Relaxed structures: RuCuAl2

In RuCuAl2, every Ru atom was replaced by Ni or Ir. Each began in the structure of RuCuAl2, and the atoms and the lattice relaxed within its symmetry.

NiCuAl2 (P4/mmm), held on the lattice of RuCuAl2, relaxed in PBEsol (our DFT code):
{"group": "P4/mmm", "cell": {"a": 3.04, "c": 5.649}, "sites": [["Al", "2g", 0, 0, 0.2395], ["Cu", "1d", 0.5, 0.5, 0.5], ["Ni", "1c", 0.5, 0.5, 0]]}

NiCuAl2 (P4/mmm), held on the lattice of RuCuAl2, relaxed in r2SCAN (our DFT code):
{"group": "P4/mmm", "cell": {"a": 3.043, "c": 5.669}, "sites": [["Al", "2g", 0, 0, 0.2392], ["Cu", "1d", 0.5, 0.5, 0.5], ["Ni", "1c", 0.5, 0.5, 0]]}

NiCuAl2 (P4/mmm), held on the lattice of RuCuAl2, relaxed in PBE (SIESTA):
{"group": "P4/mmm", "cell": {"a": 3.072, "c": 5.725}, "sites": [["Al", "2g", 0, 0, 0.2391], ["Cu", "1d", 0.5, 0.5, 0.5], ["Ni", "1c", 0.5, 0.5, 0]]}
